Relaxed structures: Li2RuSb2

The amount of Sn in Li2RuSb2 was varied, by putting it in place of one Sb atom in cells of 20 and 10 atoms. In each cell the atoms and the lattice relaxed.

Sn substituting for Sb in Li2RuSb2 (Cmcm), 12.5% Sn, relaxed in PBEsol (GPAW):
20
Lattice="3.1171 -7.0062 0 6.0311 -0.0904 4.954 -6.0311 0.0904 4.954" pbc="T T T"
Sb 1.533 -1.867 1.24
Li 3.208 -4.48 1.28
Ru -0.014 -0.021 2.492
Sb 4.777 -5.26 3.715
Sb 1.597 -5.15 3.715
Sb -1.296 -5.106 3.715
Li -0.031 -2.541 3.715
Li 2.943 -0.865 3.715
Li -3.071 -0.765 3.715
Ru -0.014 -0.021 4.939
Li 6.091 -6.231 6.205
Li 0.06 -6.141 6.18
Li 3.208 -4.48 6.151
Sb 1.533 -1.867 6.191
Sb 4.41 -1.832 6.167
Sb -1.621 -1.741 6.218
Ru 0.033 -0.01 7.457
Sn 1.616 -5.1 8.669
Li -0.057 -2.561 8.669
Ru 0.033 -0.01 9.882

Sn substituting for Sb in Li2RuSb2 (Cmcm), 25% Sn, relaxed in PBEsol (GPAW) (doubtful):
10
Lattice="0 0 -5.0751 -6.1181 0.008 0 -3.0716 6.7285 0" pbc="T T T"
Li -3.425 0.847 -3.806
Li -6.034 2.432 -3.806
Sb -7.572 4.899 -3.806
Sb -4.636 5.163 -3.806
Ru -9.031 6.696 -2.462
Sn -1.512 1.731 -1.269
Sb -4.439 1.849 -1.269
Li -3.109 4.249 -1.269
Li -6.348 5.857 -1.269
Ru -9.031 6.696 -0.075
